Relaxed structures: Ca2ZnGa3Al4

In Ca2ZnGa3Al4, one Ga atom in 12 (4-fold site) was replaced by Cu or Sn. All runs used one cell of 40 atoms, in which the atoms and the lattice relaxed.

Ca2ZnGa3Al4 (P-4m2), relaxed in PBEsol:
{"group": "P-4m2", "cell": {"a": 4.221, "c": 10.918}, "sites": [["Al", "1c", 0.5, 0.5, 0.5], ["Al", "1d", 0, 0, 0.5], ["Al", "2g", 0, 0.5, 0.8667], ["Ca", "2g", 0, 0.5, 0.2454], ["Ga", "1b", 0.5, 0.5, 0], ["Ga", "2g", 0, 0.5, 0.6395], ["Zn", "1a", 0, 0, 0]]}

Ca2ZnGa3Al4 (P-4m2), relaxed in HSE06:
{"group": "P-4m2", "cell": {"a": 4.271, "c": 11.021}, "sites": [["Al", "1c", 0.5, 0.5, 0.5], ["Al", "1d", 0, 0, 0.5], ["Al", "2g", 0, 0.5, 0.8661], ["Ca", "2g", 0, 0.5, 0.2453], ["Ga", "1b", 0.5, 0.5, 0], ["Ga", "2g", 0, 0.5, 0.6386], ["Zn", "1a", 0, 0, 0]]}

Ca2ZnGa3Al4 (P-4m2), relaxed in HISS:
{"group": "P-4m2", "cell": {"a": 4.256, "c": 10.981}, "sites": [["Al", "1c", 0.5, 0.5, 0.5], ["Al", "1d", 0, 0, 0.5], ["Al", "2g", 0, 0.5, 0.8663], ["Ca", "2g", 0, 0.5, 0.2444], ["Ga", "1b", 0.5, 0.5, 0], ["Ga", "2g", 0, 0.5, 0.6386], ["Zn", "1a", 0, 0, 0]]}

Cu substituting for Ga (4-fold site) in Ca2ZnGa3Al4 (P-4m2), 1 in 12, relaxed in r2SCAN:
{"group": "I-4m2", "cell": {"a": 8.422, "c": 22.018}, "sites": [["Al", "2c", 0, 0.5, 0.25], ["Al", "2d", 0, 0.5, 0.75], ["Al", "4e", 0, 0, 0.2504], ["Al", "8h", 0.2497, 0.2503, 0.25], ["Al", "8i", 0, 0.2355, 0.0658], ["Al", "8i", 0, 0.2519, 0.5656], ["Ca", "8i", 0, 0.2508, 0.8775], ["Ca", "8i", 0, 0.2533, 0.3788], ["Cu", "2a", 0, 0, 0], ["Ga", "2b", 0, 0, 0.5], ["Ga", "4f", 0, 0.5, 0.0037], ["Ga", "8i", 0, 0.2499, 0.6795], ["Ga", "8i", 0, 0.2504, 0.1795], ["Zn", "8g", 0.2457, 0.2457, 0]]}

Cu substituting for Ga (4-fold site) in Ca2ZnGa3Al4 (P-4m2), 1 in 12, relaxed in PBEsol:
{"group": "I-4m2", "cell": {"a": 8.367, "c": 21.968}, "sites": [["Al", "2c", 0, 0.5, 0.25], ["Al", "2d", 0, 0.5, 0.75], ["Al", "4e", 0, 0, 0.2504], ["Al", "8h", 0.2498, 0.2502, 0.25], ["Al", "8i", 0, 0.2343, 0.066], ["Al", "8i", 0, 0.2525, 0.5658], ["Ca", "8i", 0, 0.2512, 0.8767], ["Ca", "8i", 0, 0.2531, 0.3783], ["Cu", "2a", 0, 0, 0], ["Ga", "2b", 0, 0, 0.5], ["Ga", "4f", 0, 0.5, 0.0043], ["Ga", "8i", 0, 0.2498, 0.6792], ["Ga", "8i", 0, 0.2504, 0.1793], ["Zn", "8g", 0.2459, 0.2459, 0]]}

Cu substituting for Ga (4-fold site) in Ca2ZnGa3Al4 (P-4m2), 1 in 12, relaxed in HSE06:
{"group": "I-4m2", "cell": {"a": 8.463, "c": 22.205}, "sites": [["Al", "2c", 0, 0.5, 0.25], ["Al", "2d", 0, 0.5, 0.75], ["Al", "4e", 0, 0, 0.2504], ["Al", "8h", 0.2498, 0.2502, 0.25], ["Al", "8i", 0, 0.2356, 0.0666], ["Al", "8i", 0, 0.2518, 0.5663], ["Ca", "8i", 0, 0.2509, 0.8768], ["Ca", "8i", 0, 0.2534, 0.3781], ["Cu", "2a", 0, 0, 0], ["Ga", "2b", 0, 0, 0.5], ["Ga", "4f", 0, 0.5, 0.0037], ["Ga", "8i", 0, 0.2498, 0.6797], ["Ga", "8i", 0, 0.2505, 0.1798], ["Zn", "8g", 0.2455, 0.2455, 0]]}

Cu substituting for Ga (4-fold site) in Ca2ZnGa3Al4 (P-4m2), 1 in 12, relaxed in HISS:
{"group": "I-4m2", "cell": {"a": 8.437, "c": 22.127}, "sites": [["Al", "2c", 0, 0.5, 0.25], ["Al", "2d", 0, 0.5, 0.75], ["Al", "4e", 0, 0, 0.2504], ["Al", "8h", 0.2497, 0.2503, 0.25], ["Al", "8i", 0, 0.2363, 0.0666], ["Al", "8i", 0, 0.2516, 0.5664], ["Ca", "8i", 0, 0.2508, 0.8772], ["Ca", "8i", 0, 0.2536, 0.3784], ["Cu", "2a", 0, 0, 0], ["Ga", "2b", 0, 0, 0.5], ["Ga", "4f", 0, 0.5, 0.0034], ["Ga", "8i", 0, 0.2498, 0.6798], ["Ga", "8i", 0, 0.2505, 0.1799], ["Zn", "8g", 0.2455, 0.2455, 0]]}

Sn substituting for Ga (4-fold site) in Ca2ZnGa3Al4 (P-4m2), 1 in 12, relaxed in r2SCAN:
{"group": "I-4m2", "cell": {"a": 8.555, "c": 21.87}, "sites": [["Al", "2c", 0, 0.5, 0.25], ["Al", "2d", 0, 0.5, 0.75], ["Al", "4e", 0, 0, 0.2494], ["Al", "8h", 0.2499, 0.2501, 0.25], ["Al", "8i", 0, 0.2484, 0.5673], ["Al", "8i", 0, 0.2635, 0.0679], ["Ca", "8i", 0, 0.2464, 0.376], ["Ca", "8i", 0, 0.2513, 0.8758], ["Ga", "2b", 0, 0, 0.5], ["Ga", "4f", 0, 0.5, 0.5031], ["Ga", "8i", 0, 0.2496, 0.6815], ["Ga", "8i", 0, 0.2505, 0.1814], ["Sn", "2a", 0, 0, 0], ["Zn", "8g", 0.2463, 0.2463, 0.5]]}

Sn substituting for Ga (4-fold site) in Ca2ZnGa3Al4 (P-4m2), 1 in 12, relaxed in PBEsol:
{"group": "I-4m2", "cell": {"a": 8.5, "c": 21.829}, "sites": [["Al", "2c", 0, 0.5, 0.25], ["Al", "2d", 0, 0.5, 0.75], ["Al", "4e", 0, 0, 0.2494], ["Al", "8h", 0.2498, 0.2502, 0.25], ["Al", "8i", 0, 0.2477, 0.5675], ["Al", "8i", 0, 0.2646, 0.0679], ["Ca", "8i", 0, 0.2465, 0.3756], ["Ca", "8i", 0, 0.2509, 0.8759], ["Ga", "2b", 0, 0, 0.5], ["Ga", "4f", 0, 0.5, 0.5039], ["Ga", "8i", 0, 0.2496, 0.6813], ["Ga", "8i", 0, 0.2504, 0.181], ["Sn", "2a", 0, 0, 0], ["Zn", "8g", 0.2464, 0.2464, 0.5]]}

Sn substituting for Ga (4-fold site) in Ca2ZnGa3Al4 (P-4m2), 1 in 12, relaxed in HSE06:
{"group": "I-4m2", "cell": {"a": 8.595, "c": 22.043}, "sites": [["Al", "2c", 0, 0.5, 0.25], ["Al", "2d", 0, 0.5, 0.75], ["Al", "4e", 0, 0, 0.2494], ["Al", "8h", 0.2498, 0.2502, 0.25], ["Al", "8i", 0, 0.2483, 0.568], ["Al", "8i", 0, 0.263, 0.0683], ["Ca", "8i", 0, 0.2466, 0.3755], ["Ca", "8i", 0, 0.2513, 0.8754], ["Ga", "2b", 0, 0, 0.5], ["Ga", "4f", 0, 0.5, 0.5031], ["Ga", "8i", 0, 0.2496, 0.6818], ["Ga", "8i", 0, 0.2504, 0.1814], ["Sn", "2a", 0, 0, 0], ["Zn", "8g", 0.246, 0.246, 0.5]]}

Sn substituting for Ga (4-fold site) in Ca2ZnGa3Al4 (P-4m2), 1 in 12, relaxed in HISS:
{"group": "I-4m2", "cell": {"a": 8.567, "c": 21.967}, "sites": [["Al", "2c", 0, 0.5, 0.25], ["Al", "2d", 0, 0.5, 0.75], ["Al", "4e", 0, 0, 0.2494], ["Al", "8h", 0.2498, 0.2502, 0.25], ["Al", "8i", 0, 0.2485, 0.568], ["Al", "8i", 0, 0.2628, 0.0684], ["Ca", "8i", 0, 0.2465, 0.3756], ["Ca", "8i", 0, 0.2514, 0.8754], ["Ga", "2b", 0, 0, 0.5], ["Ga", "4f", 0, 0.5, 0.5029], ["Ga", "8i", 0, 0.2496, 0.6818], ["Ga", "8i", 0, 0.2505, 0.1815], ["Sn", "2a", 0, 0, 0], ["Zn", "8g", 0.246, 0.246, 0.5]]}
